Computed properties of Ti2WN3 (Immm)

Ti2WN3 was modelled from Ti2MoN3 (Immm; itself made from TiN by substitution) by replacing Mo by W.

We optimised the atoms and lattice with plane-wave PBEsol in VASP, keeping the symmetry. For comparison we relaxed it with the machine-learned potential SevenNet-l3i5.

Computing times, on virtual CPUs of a shared server
Method | k-points | One run
PBEsol (VASP) | 12×12×12 | 4.6 min on 2 CPUs
LAK (VASP) | 12×12×12 | 4.3 min on 12 CPUs
SevenNet-l3i5 | n/a | under 1 s on 1 CPU
One run is the wall time to compute the 6-atom cell from scratch, at fixed geometry with those k-points, plus any analysis of its bands, orbitals and charges, which differs between methods.

A machine-learned potential finds that this structure, once disturbed, distorts and gains at least 24 meV per atom. The density of states is a broadened average over interpolated bands, and can be 20% or more from the value at the Fermi level itself.

Orthorhombic, Immm (No. 71), with a = 2.970 Å, b = 4.233 Å, c = 9.079 Å
N 2b (1/2, 0, 0), 4j (0, 1/2, 0.173)
Ti 4i (0, 0, 0.161)
W 2c (0, 0, 1/2)

Property | PBEsol | SevenNet-l3i5
Formation energy (eV/atom) | −1.360 | −1.142
Volume per atom (Å³) | 9.51 | 9.84
Density of states at E_F (states/eV per atom) | 0.44 | n/a

It has no band gap in PBEsol, and the states at the Fermi level are mainly Ti d and W d.

At 0 K, SevenNet-l3i5 finds it unstable against strain.